Relaxed structures: In2O3

Biaxial strain was applied to In2O3 in the (111) plane. Positive strain is tensile. The atoms and the rest of the lattice relaxed, so that the only stress is the imposed one.

In2O3 (Ia-3), -1.5% biaxial strain in the (111) plane, relaxed in r2SCAN:
{"group": "R-3", "cell": {"a": 14.149, "c": 8.93}, "sites": [["In", "3b", 0, 0, 0.5], ["In", "9d", 0, 0.5, 0.5], ["In", "18f", 0.0104, 0.7722, 0.5252], ["In", "18f", 0.0728, 0.1781, 0.145], ["O", "18f", 0.0004, 0.2731, 0.2365], ["O", "18f", 0.0098, 0.4824, 0.2572], ["O", "18f", 0.0641, 0.1637, 0.8926], ["O", "18f", 0.072, 0.9174, 0.3809]]}

In2O3 (Ia-3), +1.5% biaxial strain in the (111) plane, relaxed in r2SCAN:
{"group": "R-3", "cell": {"a": 14.58, "c": 8.671}, "sites": [["In", "3b", 0, 0, 0.5], ["In", "9d", 0, 0.5, 0.5], ["In", "18f", 0.012, 0.7729, 0.5202], ["In", "18f", 0.0714, 0.178, 0.1434], ["O", "18f", 0.0004, 0.7282, 0.7652], ["O", "18f", 0.0095, 0.4825, 0.2526], ["O", "18f", 0.0633, 0.1645, 0.8906], ["O", "18f", 0.074, 0.92, 0.3833]]}

In2O3 (Ia-3), +3% biaxial strain in the (111) plane, relaxed in r2SCAN:
{"group": "R-3", "cell": {"a": 14.796, "c": 8.55}, "sites": [["In", "3b", 0, 0, 0.5], ["In", "9d", 0, 0.5, 0.5], ["In", "18f", 0.0125, 0.7731, 0.518], ["In", "18f", 0.071, 0.1782, 0.1429], ["O", "18f", 0.0004, 0.7287, 0.7657], ["O", "18f", 0.0095, 0.4826, 0.2505], ["O", "18f", 0.0631, 0.1651, 0.8896], ["O", "18f", 0.0746, 0.9208, 0.3846]]}

In2O3 (Ia-3), +3% biaxial strain in the (111) plane, relaxed in PBEsol:
{"group": "R-3", "cell": {"a": 14.802, "c": 8.55}, "sites": [["In", "3b", 0, 0, 0.5], ["In", "9d", 0, 0.5, 0.5], ["In", "18f", 0.0125, 0.7731, 0.5181], ["In", "18f", 0.071, 0.1782, 0.1429], ["O", "18f", 0.0004, 0.7288, 0.7659], ["O", "18f", 0.0096, 0.4828, 0.2504], ["O", "18f", 0.0632, 0.1651, 0.8895], ["O", "18f", 0.0747, 0.9208, 0.3849]]}

In2O3 (Ia-3), +3% biaxial strain in the (111) plane, other dimensions held, relaxed in r2SCAN:
{"group": "R-3", "cell": {"a": 14.796, "c": 8.797}, "sites": [["In", "3b", 0, 0, 0.5], ["In", "9d", 0, 0.5, 0.5], ["In", "18f", 0.012, 0.7732, 0.5209], ["In", "18f", 0.0715, 0.1783, 0.1431], ["O", "18f", 0.0003, 0.2714, 0.2335], ["O", "18f", 0.0111, 0.4839, 0.2534], ["O", "18f", 0.0631, 0.1654, 0.8928], ["O", "18f", 0.0749, 0.921, 0.383]]}

In2O3 (Ia-3), +3% biaxial strain in the (111) plane, other dimensions held, relaxed in PBEsol:
{"group": "R-3", "cell": {"a": 14.802, "c": 8.8}, "sites": [["In", "3b", 0, 0, 0.5], ["In", "9d", 0, 0.5, 0.5], ["In", "18f", 0.012, 0.7733, 0.5211], ["In", "18f", 0.0714, 0.1784, 0.143], ["O", "18f", 0.0003, 0.2713, 0.2334], ["O", "18f", 0.0112, 0.4842, 0.2533], ["O", "18f", 0.0632, 0.1654, 0.8929], ["O", "18f", 0.075, 0.9211, 0.3833]]}
